Al4Ga2SbBi5 (Cm)

Al4Ga2SbBi5 was modelled from Ga6SbBi5 (Cm; itself made from GaBi by substitution) by replacing 66.7% of the Ga by Al in an ordered pattern.

The geometry is from PBEsol (VASP, 450 eV cutoff) under symmetry constraints. Values from the machine-learned potential SevenNet-0 follow a separate relaxation.

Computing times, on virtual CPUs of a shared server
Method | k-points | One run
PBEsol (VASP) | 7×7×3 | 2.4 min on 8 CPUs
r2SCAN (VASP) | 7×7×3 | 5.4 min on 8 CPUs
SevenNet-0 | n/a | under 1 s on 1 CPU
One run is the wall time to compute the 12-atom cell from scratch, at fixed geometry with those k-points, plus any analysis of its bands, orbitals and charges, which differs between methods.

Monoclinic, Cm (No. 8), with a = 14.801 Å, b = 4.465 Å, c = 12.608 Å, β = 115.2°
Ga 2a (0.4994, 0, 0.6198), 2a (0.5006, 0, 0.1261)
Al 2a (0.8361, 0, 0.2964), 2a (0.1669, 0, 0.9577), 2a (0.8343, 0, 0.7906), 2a (0.1627, 0, 0.4589)
Sb 2a (0.9998, 0, 0.5013)
Bi 2a (0.0002, 0, 0.0010), 2a (0.3339, 0, 0.6646), 2a (0.6663, 0, 0.3348), 2a (0.3343, 0, 0.1686), 2a (0.6655, 0, 0.8302)

Property | Method and value
Formation energy (eV/atom) | PBEsol gives 0.061, SevenNet-0 gives 0.019
Volume per atom (Å³) | PBEsol gives 31.41, SevenNet-0 gives 33.02
Bulk modulus (GPa) | SevenNet-0 gives 35

It has no band gap in PBEsol.

At 0 K, SevenNet-0 finds no imaginary vibration in a supercell of 48 atoms. In PBEsol it is unstable against its elements.